Relaxed structures: Si7Ge

One point defect at a time was put into Si7Ge: Si vacancy (site 5 of 7); Si vacancy (site 7 of 7); Ge vacancy. The perfect cell has 32 atoms. Its lattice was held, and the atoms relaxed.

A neutral Si vacancy (site 5 of 7) in Si7Ge (Cm), 32-atom cell, relaxed in r2SCAN (VASP) (doubtful: the cell, or its vacuum, may be too small for this result):
31
Lattice="-7.6924 -0.0028 -0.0004 -3.8438 6.6633 -0.0004 -1.925 -3.3327 -12.7277" pbc="T T T"
Si -7.644 -2.328 -12.36
Si -9.524 1.053 -12.418
Si -5.656 1.116 -12.36
Si -3.84 -2.229 -12.294
Si -7.734 -2.235 -9.955
Ge -9.6 1.097 -9.966
Si -5.781 1.148 -9.955
Ge -3.906 -2.19 -9.916
Si -5.853 -1.066 -9.152
Si -11.556 2.227 -9.169
Si -9.656 -1.13 -9.079
Si -7.699 2.259 -9.079
Si -5.941 -1.016 -6.788
Si -3.943 2.275 -6.819
Si -2.141 -1.088 -6.665
Si -7.822 2.393 -6.665
Si -9.718 1.165 -6.023
Si -5.89 1.218 -6.035
Si -11.694 4.487 -6.035
Si -7.972 4.602 -5.674
Ge -5.698 1.014 -3.671
Si -2.065 1.191 -3.695
Ge -3.728 4.426 -3.671
Si -9.244 5.335 -3.207
Si -3.889 2.244 -2.73
Si -1.272 -0.668 -2.568
Si -7.751 1.43 -2.568
Si -9.465 5.463 -0.621
Si -7.649 2.124 -0.359
Si -3.834 2.212 -0.371
Si -5.665 5.561 -0.359

A neutral Si vacancy (site 5 of 7) in Si7Ge (Cm), 32-atom cell, relaxed in PBEsol (GPAW) (doubtful: the cell, or its vacuum, may be too small for this result):
31
Lattice="-7.6976 -0.0038 -0.0005 -3.8455 6.6682 -0.0005 -1.9268 -3.3356 -12.7267" pbc="T T T"
Si -7.651 -2.342 -12.361
Si -9.54 1.058 -12.418
Si -5.65 1.123 -12.361
Si -3.84 -2.232 -12.302
Si -7.742 -2.24 -9.953
Ge -9.6 1.093 -9.962
Si -5.785 1.151 -9.953
Ge -3.909 -2.193 -9.917
Si -5.861 -1.065 -9.153
Si -11.561 2.225 -9.17
Si -9.661 -1.137 -9.066
Si -7.699 2.261 -9.066
Si -5.959 -1.009 -6.786
Si -3.951 2.28 -6.82
Si -2.17 -1.093 -6.653
Si -7.837 2.42 -6.654
Si -9.728 1.167 -6.033
Si -5.905 1.23 -6.042
Si -11.717 4.493 -6.043
Si -8.002 4.618 -5.633
Ge -5.686 1.001 -3.676
Si -2.063 1.19 -3.701
Ge -3.711 4.421 -3.676
Si -9.212 5.317 -3.24
Si -3.883 2.241 -2.716
Si -7.744 1.427 -2.566
Si -5.109 5.991 -2.566
Si -9.476 5.469 -0.657
Si -7.65 2.129 -0.354
Si -3.839 2.215 -0.357
Si -5.67 5.559 -0.354

A neutral Si vacancy (site 7 of 7) in Si7Ge (Cm), 32-atom cell, relaxed in r2SCAN (VASP) (doubtful: the cell, or its vacuum, may be too small for this result):
31
Lattice="-7.6924 -0.0028 -0.0004 -3.8438 6.6633 -0.0004 -1.925 -3.3327 -12.7277" pbc="T T T"
Si -7.773 -2.254 -12.292
Si -3.893 -1.407 -12.122
Si -5.109 0.692 -12.092
Ge -9.467 1.2 -10.206
Si -7.693 -2.217 -9.921
Ge -3.812 -2.143 -9.874
Si -5.655 1.092 -9.86
Si -9.548 -1.009 -9.163
Si -7.594 2.238 -9.18
Si -5.801 -1.111 -9.053
Si -11.424 2.231 -9.143
Si -1.964 -1.089 -6.78
Si -7.734 2.199 -6.776
Si -5.848 -1.144 -6.696
Si -3.829 2.215 -6.737
Si -5.794 1.104 -6.026
Si -7.731 4.426 -5.981
Si -9.643 1.067 -5.869
Si -11.64 4.433 -5.907
Ge -5.883 1.06 -3.63
Si -7.882 4.346 -3.603
Ge -4.111 4.431 -3.453
Si -2.073 0.938 -3.447
Si -7.849 2.125 -2.803
Si -3.95 2.16 -2.797
Si -9.776 5.492 -2.804
Si -6.121 5.405 -2.434
Si -3.998 2.151 -0.479
Si -7.634 2.338 -0.478
Si -9.511 5.563 -0.473
Si -7.351 4.662 -0.097

A neutral Si vacancy (site 7 of 7) in Si7Ge (Cm), 32-atom cell, relaxed in PBEsol (GPAW) (doubtful: the cell, or its vacuum, may be too small for this result):
31
Lattice="-7.6976 -0.0038 -0.0005 -3.8455 6.6682 -0.0005 -1.9268 -3.3356 -12.7267" pbc="T T T"
Si -7.774 -2.256 -12.283
Si -3.883 -1.408 -12.123
Si -5.101 0.7 -12.082
Ge -9.479 1.198 -10.246
Si -7.703 -2.224 -9.913
Ge -3.814 -2.152 -9.867
Si -5.656 1.091 -9.845
Si -9.554 -0.999 -9.171
Si -7.607 2.227 -9.177
Si -11.421 2.225 -9.141
Si -5.809 -1.117 -9.049
Si -1.964 -1.084 -6.787
Si -7.746 2.198 -6.774
Si -5.853 -1.148 -6.688
Si -3.821 2.22 -6.733
Si -5.794 1.108 -6.041
Si -7.73 4.43 -5.983
Si -9.648 1.064 -5.851
Si -11.653 4.438 -5.903
Ge -5.886 1.062 -3.639
Si -7.897 4.342 -3.603
Si -2.08 0.917 -3.433
Ge -4.137 4.444 -3.446
Si -7.861 2.118 -2.805
Si -3.949 2.164 -2.803
Si -9.791 5.495 -2.809
Si -6.147 5.401 -2.4
Si -4 2.157 -0.482
Si -7.625 2.348 -0.481
Si -9.506 5.573 -0.477
Si -7.334 4.679 -0.125

A neutral Ge vacancy in Si7Ge (Cm), 32-atom cell, relaxed in r2SCAN (VASP) (doubtful: the cell, or its vacuum, may be too small for this result):
31
Lattice="-7.6924 -0.0028 -0.0004 -3.8438 6.6633 -0.0004 -1.925 -3.3327 -12.7277" pbc="T T T"
Si -7.779 -2.27 -12.389
Si -3.987 -2.227 -12.379
Si -5.838 0.995 -12.383
Si -9.619 1.104 -12.278
Si -7.674 -2.205 -9.971
Si -5.751 1.093 -9.985
Ge -3.882 -2.214 -9.93
Ge -9.547 1.143 -9.882
Si -9.587 -1.118 -9.17
Si -11.54 2.242 -9.166
Si -5.786 -1.052 -9.061
Si -7.579 2.219 -9.048
Si -1.828 -1.057 -6.812
Si -3.698 2.311 -6.792
Si -5.646 -0.929 -6.649
Si -7.462 2.242 -6.633
Si -9.467 1.161 -6.015
Si -11.419 4.545 -6.035
Si -7.592 4.502 -6.015
Si -5.481 1.272 -5.629
Si -2.052 1.12 -3.673
Ge -3.924 4.351 -3.67
Si -7.563 4.526 -3.686
Si -4.205 1.998 -3.225
Si -5.737 5.616 -2.758
Si -8.36 2.648 -2.566
Si -9.564 4.76 -2.554
Si -4.006 2.124 -0.649
Si -5.791 5.543 -0.398
Si -7.804 2.223 -0.343
Si -9.66 5.455 -0.337

A neutral Ge vacancy in Si7Ge (Cm), 32-atom cell, relaxed in PBEsol (GPAW) (doubtful: the cell, or its vacuum, may be too small for this result):
31
Lattice="-7.6976 -0.0038 -0.0005 -3.8455 6.6682 -0.0005 -1.9268 -3.3356 -12.7267" pbc="T T T"
Si -7.773 -2.265 -12.386
Si -4.002 -2.224 -12.383
Si -5.842 0.982 -12.396
Si -9.626 1.104 -12.278
Si -7.674 -2.205 -9.967
Si -5.755 1.088 -9.996
Ge -3.896 -2.219 -9.926
Ge -9.549 1.146 -9.872
Si -9.597 -1.126 -9.177
Si -11.555 2.242 -9.168
Si -5.797 -1.048 -9.041
Si -7.571 2.216 -9.036
Si -1.824 -1.057 -6.817
Si -3.69 2.317 -6.79
Si -5.639 -0.905 -6.632
Si -7.44 2.235 -6.621
Si -9.46 1.162 -6.022
Si -7.593 4.504 -6.024
Si -11.415 4.556 -6.043
Si -5.462 1.285 -5.586
Si -2.069 1.118 -3.68
Ge -3.941 4.346 -3.673
Si -7.571 4.525 -3.691
Si -4.237 1.98 -3.256
Si -5.75 5.623 -2.752
Si -8.38 2.641 -2.559
Si -9.582 4.764 -2.549
Si -4.004 2.124 -0.69
Si -5.794 5.548 -0.392
Si -7.809 2.22 -0.331
Si -9.668 5.463 -0.328
